Relaxed structures: Hf4ZrN5

Films of Hf4ZrN5 with (010) faces were cut to different thicknesses. Each has the bulk's composition, and bare surfaces. The in-plane lattice was held at the bulk's, and all atoms relaxed.

Hf4ZrN5 (Immm), relaxed in r2SCAN (VASP):
{"group": "Immm", "cell": {"a": 3.199, "b": 4.527, "c": 16.021}, "sites": [["Hf", "4i", 0, 0, 0.2], ["Hf", "4i", 0, 0, 0.4008], ["N", "2d", 0, 0.5, 0], ["N", "4j", 0, 0.5, 0.1998], ["N", "4j", 0, 0.5, 0.3962], ["Zr", "2a", 0, 0, 0]]}

Hf4ZrN5 (Immm), relaxed in PBEsol (Quantum ESPRESSO):
{"group": "Immm", "cell": {"a": 3.186, "b": 4.508, "c": 15.947}, "sites": [["Hf", "4i", 0, 0, 0.2], ["Hf", "4i", 0, 0, 0.4006], ["N", "2d", 0, 0.5, 0], ["N", "4j", 0, 0.5, 0.1997], ["N", "4j", 0, 0.5, 0.3972], ["Zr", "2a", 0, 0, 0]]}

The (010) surface of Hf4ZrN5 (Immm), 4.5 Å film, relaxed in r2SCAN (VASP):
20
Lattice="16.0214 0 0 0 3.1986 0 0 0 15.2519" pbc="T T F"
N 0 0 6.39
N 6.319 0 6.42
N 9.702 0 6.42
Hf 4.809 1.599 6.528
Zr 8.011 1.599 6.53
Hf 11.212 1.599 6.528
N 3.184 0 6.567
N 12.837 0 6.567
Hf 1.548 1.599 6.614
Hf 14.474 1.599 6.614
Hf 6.463 0 8.638
Hf 9.558 0 8.638
Zr 0 0 8.722
Hf 3.201 0 8.724
Hf 12.82 0 8.724
N 4.826 1.599 8.685
N 11.195 1.599 8.685
N 1.691 1.599 8.832
N 14.33 1.599 8.832
N 8.011 1.599 8.861

The (010) surface of Hf4ZrN5 (Immm), 4.5 Å film, relaxed in PBEsol (Quantum ESPRESSO):
20
Lattice="15.9472 0 0 0 3.186 0 0 0 15.2519" pbc="T T F"
N 0 0 6.426
N 6.323 0 6.436
N 9.624 0 6.436
N 3.174 0 6.519
N 12.773 0 6.519
Zr 7.974 1.593 6.541
Hf 1.564 1.593 6.61
Hf 4.78 1.593 6.555
Hf 11.167 1.593 6.555
Hf 14.384 1.593 6.61
Hf 6.41 0 8.641
Hf 9.537 0 8.641
Zr 0 0 8.711
Hf 3.194 0 8.697
Hf 12.753 0 8.697
N 4.8 1.593 8.733
N 11.148 1.593 8.733
N 1.65 1.593 8.816
N 7.974 1.593 8.826
N 14.297 1.593 8.816

The (010) surface of Hf4ZrN5 (Immm), 6.8 Å film, relaxed in r2SCAN (VASP):
30
Lattice="16.0214 0 0 0 3.1986 0 0 0 17.5037" pbc="T T F"
N 0 0 6.351
N 3.192 0 6.412
N 6.34 0 6.411
N 9.681 0 6.411
N 12.83 0 6.412
Hf 1.589 1.599 6.627
Hf 4.788 1.599 6.623
Zr 8.011 1.599 6.593
Hf 11.234 1.599 6.623
Hf 14.432 1.599 6.627
Zr 0 0 8.752
Hf 3.207 0 8.752
Hf 6.428 0 8.752
Hf 9.593 0 8.752
Hf 12.814 0 8.752
N 1.653 1.599 8.752
N 4.818 1.599 8.752
N 8.011 1.599 8.752
N 11.203 1.599 8.752
N 14.369 1.599 8.752
Hf 1.589 1.599 10.876
Hf 4.788 1.599 10.881
Zr 8.011 1.599 10.91
Hf 11.234 1.599 10.881
Hf 14.432 1.599 10.876
N 3.192 0 11.092
N 6.34 0 11.093
N 9.681 0 11.093
N 12.83 0 11.092
N 0 0 11.152

The (010) surface of Hf4ZrN5 (Immm), 6.8 Å film, relaxed in PBEsol (Quantum ESPRESSO):
30
Lattice="15.9472 0 0 0 3.186 0 0 0 17.5037" pbc="T T F"
N 0 0 6.375
N 3.181 0 6.42
N 6.329 0 6.421
N 9.618 0 6.421
N 12.767 0 6.42
Hf 1.585 1.593 6.629
Hf 4.77 1.593 6.624
Zr 7.974 1.593 6.604
Hf 11.177 1.593 6.624
Hf 14.363 1.593 6.629
Zr 0 0 8.752
Hf 3.194 0 8.752
Hf 6.393 0 8.752
Hf 9.554 0 8.752
Hf 12.753 0 8.752
N 1.631 1.593 8.752
N 4.793 1.593 8.752
N 7.974 1.593 8.752
N 11.154 1.593 8.752
N 14.316 1.593 8.752
Hf 1.585 1.593 10.875
Hf 4.77 1.593 10.88
Zr 7.974 1.593 10.899
Hf 11.177 1.593 10.88
Hf 14.363 1.593 10.875
N 0 0 11.129
N 3.181 0 11.084
N 6.329 0 11.083
N 9.618 0 11.083
N 12.767 0 11.084

The (010) surface of Hf4ZrN5 (Immm), 9.0 Å film, relaxed in r2SCAN (VASP):
40
Lattice="16.0214 0 0 0 3.1986 0 0 0 19.7556" pbc="T T F"
N 0 0 6.41
N 6.329 0 6.429
N 9.692 0 6.429
N 3.183 0 6.481
N 12.839 0 6.481
Zr 8.011 1.599 6.508
Hf 1.578 1.599 6.627
Hf 4.791 1.599 6.582
Hf 11.23 1.599 6.582
Hf 14.443 1.599 6.627
N 8.011 1.599 8.647
N 1.662 1.599 8.732
N 4.819 1.599 8.676
N 11.202 1.599 8.676
N 14.36 1.599 8.732
Zr 0 0 8.799
Hf 3.217 0 8.804
Hf 6.426 0 8.759
Hf 9.595 0 8.759
Hf 12.804 0 8.804
N 6.349 0 11.024
N 9.672 0 11.024
Hf 1.584 1.599 10.997
Hf 4.794 1.599 10.951
Zr 8.011 1.599 10.956
Hf 11.228 1.599 10.951
Hf 14.437 1.599 10.997
N 0 0 11.108
N 3.192 0 11.079
N 12.83 0 11.079
Hf 6.432 0 13.128
Hf 9.589 0 13.128
Zr 0 0 13.248
Hf 3.219 0 13.174
Hf 12.802 0 13.174
N 1.681 1.599 13.327
N 4.828 1.599 13.274
N 8.011 1.599 13.345
N 11.193 1.599 13.274
N 14.34 1.599 13.327

The (010) surface of Hf4ZrN5 (Immm), 9.0 Å film, relaxed in PBEsol (Quantum ESPRESSO):
40
Lattice="15.9472 0 0 0 3.186 0 0 0 19.7556" pbc="T T F"
N 0 0 6.429
N 6.323 0 6.443
N 9.624 0 6.443
N 3.174 0 6.477
N 12.773 0 6.477
Hf 1.58 1.593 6.627
Hf 4.774 1.593 6.6
Zr 7.974 1.593 6.552
Hf 11.174 1.593 6.6
Hf 14.367 1.593 6.627
N 1.636 1.593 8.738
N 4.792 1.593 8.705
N 7.974 1.593 8.688
N 11.155 1.593 8.705
N 14.311 1.593 8.738
Zr 0 0 8.79
Hf 3.197 0 8.792
Hf 6.392 0 8.76
Hf 9.555 0 8.76
Hf 12.75 0 8.792
N 6.337 0 11.017
N 9.61 0 11.017
Hf 1.581 1.593 10.996
Hf 4.777 1.593 10.964
Zr 7.974 1.593 10.966
Hf 11.17 1.593 10.964
Hf 14.366 1.593 10.996
N 0 0 11.068
N 3.182 0 11.05
N 12.766 0 11.05
Hf 6.393 0 13.128
Hf 9.554 0 13.128
Zr 0 0 13.203
Hf 3.2 0 13.155
Hf 12.747 0 13.155
N 1.65 1.593 13.313
N 4.799 1.593 13.278
N 7.974 1.593 13.327
N 11.148 1.593 13.278
N 14.297 1.593 13.313
